Relaxed structures: Au4CuGa

Films of Au4CuGa were cut with (010) or (100) faces. Each has the bulk's composition, and bare surfaces. Indices refer to the conventional cell of the ordered crystal (Cmmm). On the tetragonal axes of the simpler crystal in which Cu and Ga aren't told apart, (010) is of the type {001} and (100) is of the type {110}. The in-plane lattice was held at the bulk's, and all atoms relaxed.

Au4CuGa (Cmmm), relaxed in r2SCAN+rVV10:
{"group": "Cmmm", "cell": {"a": 4.186, "b": 10.842, "c": 4.192}, "sites": [["Au", "4i", 0, 0.3448, 0], ["Au", "4j", 0, 0.1542, 0.5], ["Cu", "2a", 0, 0, 0], ["Ga", "2c", 0, 0.5, 0.5]]}

The (010) surface of Au4CuGa (Cmmm), 10.9 Å film, relaxed in r2SCAN+rVV10:
12
Lattice="4.1861 0 0 0 4.1808 0 0 0 21.8189" pbc="T T F"
Au 0 0 6.525
Au 2.093 2.09 6.524
Ga 2.093 0 8.155
Cu 0 2.09 8.166
Au 2.093 2.09 9.849
Au 0 0 9.877
Au 0 2.09 11.941
Au 2.093 0 11.97
Cu 0 0 13.653
Ga 2.093 2.09 13.664
Au 2.093 0 15.295
Au 0 2.09 15.293

The (100) surface of Au4CuGa (Cmmm), 8.3 Å film, relaxed in r2SCAN:
24
Lattice="10.9377 0 0 0 4.2069 0 0 0 19.2494" pbc="T T F"
Ga 0 2.103 6.295
Au 1.502 0 6.441
Au 9.436 0 6.441
Au 3.465 2.103 6.538
Au 7.473 2.103 6.538
Cu 5.469 0 6.709
Ga 5.469 2.103 8.228
Au 3.555 0 8.475
Au 7.382 0 8.475
Au 1.499 2.103 8.773
Au 9.439 2.103 8.773
Cu 0 0 8.867
Cu 5.469 0 10.382
Au 3.97 2.103 10.477
Au 6.968 2.103 10.477
Au 1.914 0 10.774
Au 9.024 0 10.774
Ga 0 2.103 11.021
Cu 0 0 12.541
Au 2.004 2.103 12.711
Au 8.934 2.103 12.711
Au 3.967 0 12.808
Au 6.971 0 12.808
Ga 5.469 2.103 12.955

The (100) surface of Au4CuGa (Cmmm), 8.3 Å film, relaxed in PBEsol:
24
Lattice="10.8576 0 0 0 4.1726 0 0 0 19.2494" pbc="T T F"
Ga 0 2.086 6.327
Au 1.511 0 6.514
Au 9.347 0 6.514
Au 3.48 2.086 6.558
Au 7.378 2.086 6.558
Cu 5.429 0 6.698
Ga 5.429 2.086 8.288
Au 3.557 0 8.505
Au 7.301 0 8.505
Au 1.521 2.086 8.738
Au 9.336 2.086 8.738
Cu 0 0 8.845
Cu 5.429 0 10.404
Au 3.907 2.086 10.511
Au 6.95 2.086 10.511
Au 1.872 0 10.744
Au 8.986 0 10.744
Ga 0 2.086 10.962
Cu 0 0 12.552
Au 3.918 0 12.736
Au 6.939 0 12.736
Au 1.949 2.086 12.691
Au 8.908 2.086 12.691
Ga 5.429 2.086 12.922

The (100) surface of Au4CuGa (Cmmm), 8.3 Å film, relaxed in r2SCAN+rVV10:
24
Lattice="10.8695 0 0 0 4.1861 0 0 0 19.2494" pbc="T T F"
Ga 0 2.093 6.288
Au 1.511 0 6.485
Au 9.358 0 6.485
Au 3.504 2.093 6.537
Au 7.365 2.093 6.537
Cu 5.435 0 6.684
Ga 5.435 2.093 8.287
Au 3.563 0 8.498
Au 7.306 0 8.498
Au 1.515 2.093 8.731
Au 9.355 2.093 8.731
Cu 0 0 8.848
Cu 5.435 0 10.401
Au 3.92 2.093 10.519
Au 6.949 2.093 10.519
Au 1.872 0 10.751
Au 8.998 0 10.751
Ga 0 2.093 10.962
Cu 0 0 12.566
Au 1.931 2.093 12.713
Au 8.939 2.093 12.713
Au 3.924 0 12.764
Au 6.946 0 12.764
Ga 5.435 2.093 12.962
